Computed properties of PdPtSTe (Pmm2)

The starting structure is that of PtS (P4_2/mmc), with half of the S replaced by Te and half of the Pt replaced by Pd in one ordered arrangement.

How was it computed?
PBEsol: plane-wave DFT (VASP), gave the structure
PET-OMat-S: machine-learned potential, relaxed for itself

Computing times, on virtual CPUs of a shared server
Method | k-points | One run
PBEsol (VASP) | 10×10×6 | 91 s on 1 CPU
revTPSS (VASP) | 10×10×6 | 2.8 min on 2 CPUs
PET-OMat-S | n/a | under 1 s on 1 CPU
One run is the wall time to compute the 4-atom cell from scratch, at fixed geometry with those k-points, plus any analysis of its bands, orbitals and charges, which differs between methods.

The density of states is a broadened average over interpolated bands, and can be 20% or more from the value at the Fermi level itself. The orbitals' densities at the program's own Fermi level add up to more than the PBEsol density of states. Two such values in three are over 10% too low, and some by half. The formation energy's elemental references include the S8 molecule.

Where are the atoms?
{"space_group": "Pmm2 (No. 25)", "abc_angstrom": [3.695, 3.705, 6.447], "angles": [90, 90, 90], "sites": [["S", "1a", 0, 0, 0.7522], ["Pd", "1c", 0.5, 0, 0.5212], ["Te", "1a", 0, 0, 0.2487], ["Pt", "1b", 0, 0.5, 0.9779]]}

What does the calculation predict?
Method | Formation energy (eV/atom) | Bulk modulus (GPa) | Density of states within 0.4 eV of E_F (states/eV per atom) | Shear modulus (GPa)
PBEsol | −0.259 | 98 | 0.22 | 15
PET-OMat-S | −0.302 | 86 | n/a | 16

In Quantum ESPRESSO, PBEsol gives a formation energy of −0.217 eV/atom.

What is known of its stability?
At 0 K, PBEsol finds no imaginary vibration at the zone centre.